Crystal record: SrInMnO4 (I4mm)

This crystal was derived from SrInCrO4 (I4mm; itself made from Sr2CuO4 by substitution) by replacing Cr by Mn.

Method
Structure relaxed by r2SCAN in the program VASP. Relaxed separately: PBEsol (VASP) and the machine-learned potential CHGNet 0.3.0.

Computing times, on virtual CPUs of a shared Intel Xeon server
Method | k-points | One run
r2SCAN (VASP) | 10×10×10 | not given
r2SCAN (GPAW) | 10×10×10 | 15 min on 8 CPUs
PBEsol (VASP) | 10×10×10 | not given
rSCAN (VASP) | 10×10×10 | not given
CHGNet 0.3.0 | n/a | under 1 s on 1 CPU
One run is the wall time to compute the 7-atom cell from scratch, at fixed geometry with those k-points, plus any analysis of its bands, orbitals and charges, which differs between methods.

A machine-learned potential finds that this structure, once disturbed, distorts and gains at least 113 meV per atom. r2SCAN tends to overstate a metal's moments. r2SCAN often misses the gap of magnetic compounds like this one. The formation energy's elemental references include antiferromagnetic fcc Mn. The density of states is a broadened average over interpolated bands, and can be 20% or more from the value at the Fermi level itself. Bulk SrInMnO4 was computed with parallel spins. At its relaxed geometry under PBEsol, the lower of two antiparallel starts ends about 50 meV per magnetic atom lower, so the moment, gap and stability given are not the ground state's.

Structure
The crystal is tetragonal (I4mm). Its primitive cell in POSCAR format:
SrInMnO4
1.0
0 -3.8129 0
-3.8129 0 0
1.9065 -1.9065 -6.0119
O Mn Sr In
4 1 1 1
Direct
0.5091 0.9909 0.9817
0.1626 0.8374 0.6749
0.8196 0.1804 0.3609
0.0091 0.4909 0.9817
0.0028 0.9972 0.9944
0.3547 0.6453 0.2905
0.6421 0.3579 0.7158

Stability
At 0 K, CHGNet 0.3.0 finds it unstable, with imaginary vibration at the zone centre (down to 174i cm⁻¹).

Properties
Property | Method and value
Formation energy (eV/atom) | r2SCAN gives −2.143, PBEsol gives −1.923
Spin moment per atom (μB) | r2SCAN gives 0.56, PBEsol gives 0.47
Volume per atom (Å³) | r2SCAN gives 12.49, PBEsol gives 12.22, CHGNet 0.3.0 gives 13.04
Density of states at E_F (states/eV per atom) | r2SCAN gives 0.20, PBEsol gives 0.31

It has no band gap in r2SCAN, and the states at the Fermi level are mainly Mn d and O p.